Crystal record: Ba2SrCu3O6 (C2/m)

Ba2SrCu3O6 was derived from SrCuO2 (P4/mmm) by replacing 66.7% of the Sr by Ba in an ordered pattern.

We optimised the atoms and lattice with plane-wave r2SCAN in our DFT code, keeping the symmetry. For comparison we relaxed it with the hybrid HSE06 (our DFT code) and PBEsol (our DFT code).

Computing times, on virtual CPUs of a shared AMD EPYC server
Method | k-points | One run
r2SCAN (our DFT code) | 7×7×5 | 2.4 min on 1 CPU
PBEsol (our DFT code) | 7×7×5 | 95 s on 1 CPU
r2SCAN+D3(BJ)-ATM (our DFT code) | 7×7×5 | 80 s on 1 CPU
TM (VASP) | 7×7×5 | not given
HSE06 (our DFT code) | 7×7×5 | 1.9 min on 8 CPUs
One run is the wall time to compute the 12-atom cell from scratch, at fixed geometry with those k-points, plus any analysis of its bands, orbitals and charges, which differs between methods.

HSE06 tends to make a metal's bands too wide and its moments too large, so a GGA is often nearer to measurement. The density of states is a broadened average over interpolated bands, and can be 20% or more from the value at the Fermi level itself.

The crystal is monoclinic (C2/m). Its primitive cell in fractional coordinates:
a, b, c = 5.43, 5.43, 6.682 Å; α, β, γ = 92.89°, 92.89°, 61.9°
O 0.0128 0.5058 0.0132
O 0.3333 0.8333 0.3333
O 0.6538 0.1609 0.6534
O 0.5058 0.0128 0.0132
O 0.8333 0.3333 0.3333
O 0.1609 0.6538 0.6534
Cu 0.3333 0.3333 0.8333
Cu 0.6716 0.6716 0.1729
Cu 0.9951 0.9951 0.4937
Ba 0.0036 0.0036 0.9982
Ba 0.6631 0.6631 0.6684
Sr 0.3333 0.3333 0.3333

Property | r2SCAN | HSE06 | PBEsol
Formation energy (eV/atom) | −1.826 | −1.577 | −1.696
Volume per atom (Å³) | 14.45 | 14.47 | 14.14
Bulk modulus (GPa) | n/a | n/a | 114
Density of states within 0.4 eV of E_F (states/eV per atom) | 0.20 | 0.15 | 0.28

It has no band gap in r2SCAN, and the states at the Fermi level are mainly Cu d and O p. It has none in HSE06 either. PBEsol+DMFT in the program w2dynamics has no result, as it moved more charge than its fixed density allows.

At 0 K, r2SCAN finds no imaginary vibration at the zone centre. Its r2SCAN energy of mixing from SrCuO2 and BaCuO2 in the P4/mmm structure is +12 meV/atom.